Relaxed structures: Mn4Fe4CO

In Mn4Fe4CO, every Mn atom was replaced by V or Co. Each began in the structure of Mn4Fe4CO, and the atoms and the lattice relaxed within its symmetry.

V4Fe4CO (Pmmm), held on the lattice of Mn4Fe4CO, spin-polarized, relaxed in PBEsol (VASP):
{"group": "Pmmm", "cell": {"a": 3.756, "b": 3.798, "c": 7.539}, "sites": [["C", "1f", 0.5, 0.5, 0], ["Fe", "1b", 0.5, 0, 0], ["Fe", "1g", 0, 0.5, 0.5], ["Fe", "2q", 0, 0, 0.248], ["O", "1h", 0.5, 0.5, 0.5], ["V", "1d", 0.5, 0, 0.5], ["V", "1e", 0, 0.5, 0], ["V", "2t", 0.5, 0.5, 0.2513]]}
